Relaxed structures: GeBi2Te4

Biaxial strain was applied to a sheet of GeBi2Te4 in its plane. Positive strain is tensile. Only the atoms relaxed in the strained cells.

A sheet of GeBi2Te4, +1% biaxial strain in its plane, relaxed in PBE (GPAW):
7
Lattice="4.3799 0 0 -2.19 3.7931 0 0 0 24.2009" pbc="T T F"
Te 0 0 6.473
Ge 0 2.529 7.83
Te 2.19 1.264 10.02
Bi 0 0 11.787
Te 0 2.529 13.871
Bi 2.19 1.264 15.956
Te 0 0 17.698

A sheet of GeBi2Te4, +2% biaxial strain in its plane, relaxed in PBE (GPAW):
7
Lattice="4.4233 0 0 -2.2116 3.8307 0 0 0 24.2009" pbc="T T F"
Te 0 0 6.521
Ge 0 2.554 7.859
Te 2.212 1.277 10.044
Bi 0 0 11.789
Te 0 2.554 13.856
Bi 2.212 1.277 15.922
Te 0 0 17.643
